Relaxed structures: Zn2PBr

Sheets with different numbers of (0001) layers were taken from layered Zn2PBr, stacked as in the bulk. Indices refer to the conventional cell of the ordered crystal (R3m). Each sheet stands free in vacuum, and its atoms and in-plane lattice relaxed.

A sheet of Zn2PBr (R3m), 3 layers, relaxed in PBE+D3(BJ) (GPAW):
12
Lattice="3.9808 0 0 -1.9904 3.4475 0 0 0 31.4353" pbc="T T F"
Zn 0 2.298 7.117
P 1.99 1.149 7.182
Zn 1.99 1.149 9.443
Br 0 0 10.73
Zn 0 0 13.878
P 0 2.298 13.995
Zn 0 2.298 16.25
Br 1.99 1.149 17.535
Zn 1.99 1.149 20.672
P 0 0 20.802
Zn 0 0 23.059
Br 0 2.298 24.357
